Relaxed structures: Cs2NaNbSe4

In Cs2NaNbSe4, every Nb atom was replaced by Sb or Ta. Each began in the structure of Cs2NaNbSe4, and the atoms and the lattice relaxed within its symmetry.

Cs2NaNbSe4 (I-42m), relaxed in r2SCAN (our DFT code):
{"group": "I-42m", "cell": {"a": 8.749, "c": 7.441}, "sites": [["Cs", "4c", 0, 0.5, 0], ["Na", "2a", 0, 0, 0], ["Nb", "2b", 0, 0, 0.5], ["Se", "8i", 0.1563, 0.1563, 0.6946]]}

Cs2NaNbSe4 (I-42m), relaxed in LDA+SOC (VASP):
{"group": "I-42m", "cell": {"a": 8.428, "c": 7.163}, "sites": [["Cs", "4c", 0, 0.5, 0], ["Na", "2a", 0, 0, 0], ["Nb", "2b", 0, 0, 0.5], ["Se", "8i", 0.162, 0.162, 0.6985]]}

Cs2NaNbSe4 (I-42m), relaxed in vdW-DF3-opt1 (Quantum ESPRESSO):
{"group": "I-42m", "cell": {"a": 8.554, "c": 7.301}, "sites": [["Cs", "4c", 0, 0.5, 0], ["Na", "2a", 0, 0, 0], ["Nb", "2b", 0, 0, 0.5], ["Se", "8i", 0.1606, 0.1606, 0.6969]]}

Cs2NaNbSe4 (I-42m), relaxed in SCAN (GPAW):
{"group": "I-42m", "cell": {"a": 8.709, "c": 7.407}, "sites": [["Cs", "4c", 0, 0.5, 0], ["Na", "2a", 0, 0, 0], ["Nb", "2b", 0, 0, 0.5], ["Se", "8i", 0.1568, 0.1568, 0.6948]]}

Cs2NaNbSe4 (I-42m), relaxed in optB88-vdW (CP2K):
{"group": "I-42m", "cell": {"a": 8.724, "c": 7.458}, "sites": [["Cs", "4c", 0, 0.5, 0], ["Na", "2a", 0, 0, 0], ["Nb", "2b", 0, 0, 0.5], ["Se", "8i", 0.1588, 0.1588, 0.6968]]}

Cs2NaSbSe4 (I-42m), relaxed in PBEsol (our DFT code):
{"group": "I-42m", "cell": {"a": 8.552, "c": 7.468}, "sites": [["Cs", "4c", 0, 0.5, 0], ["Na", "2a", 0, 0, 0], ["Sb", "2b", 0, 0, 0.5], ["Se", "8i", 0.164, 0.164, 0.7053]]}

Cs2NaSbSe4 (I-42m), relaxed in LDA+SOC (VASP):
{"group": "I-42m", "cell": {"a": 8.39, "c": 7.294}, "sites": [["Cs", "4c", 0, 0.5, 0], ["Na", "2a", 0, 0, 0], ["Sb", "2b", 0, 0, 0.5], ["Se", "8i", 0.1668, 0.1668, 0.7106]]}

Cs2NaSbSe4 (I-42m), relaxed in vdW-DF3-opt1 (Quantum ESPRESSO):
{"group": "I-42m", "cell": {"a": 8.517, "c": 7.425}, "sites": [["Cs", "4c", 0, 0.5, 0], ["Na", "2a", 0, 0, 0], ["Sb", "2b", 0, 0, 0.5], ["Se", "8i", 0.1656, 0.1656, 0.7087]]}

Cs2NaTaSe4 (I-42m), relaxed in PBEsol (our DFT code):
{"group": "I-42m", "cell": {"a": 8.59, "c": 7.344}, "sites": [["Cs", "4c", 0, 0.5, 0], ["Na", "2a", 0, 0, 0], ["Se", "8i", 0.1594, 0.1594, 0.6941], ["Ta", "2b", 0, 0, 0.5]]}

Cs2NaTaSe4 (I-42m), relaxed in LDA+SOC (VASP):
{"group": "I-42m", "cell": {"a": 8.44, "c": 7.168}, "sites": [["Cs", "4c", 0, 0.5, 0], ["Na", "2a", 0, 0, 0], ["Se", "8i", 0.1617, 0.1617, 0.6983], ["Ta", "2b", 0, 0, 0.5]]}

Cs2NaTaSe4 (I-42m), relaxed in vdW-DF3-opt1 (Quantum ESPRESSO):
{"group": "I-42m", "cell": {"a": 8.559, "c": 7.299}, "sites": [["Cs", "4c", 0, 0.5, 0], ["Na", "2a", 0, 0, 0], ["Se", "8i", 0.1604, 0.1604, 0.6966], ["Ta", "2b", 0, 0, 0.5]]}

Cs2NaTaSe4 (I-42m), relaxed in SCAN (GPAW):
{"group": "I-42m", "cell": {"a": 8.712, "c": 7.399}, "sites": [["Cs", "4c", 0, 0.5, 0], ["Na", "2a", 0, 0, 0], ["Se", "8i", 0.1563, 0.1563, 0.6938], ["Ta", "2b", 0, 0, 0.5]]}

Cs2NaTaSe4 (I-42m), relaxed in optB88-vdW (CP2K):
{"group": "I-42m", "cell": {"a": 8.725, "c": 7.45}, "sites": [["Cs", "4c", 0, 0.5, 0], ["Na", "2a", 0, 0, 0], ["Se", "8i", 0.1581, 0.1581, 0.6958], ["Ta", "2b", 0, 0, 0.5]]}
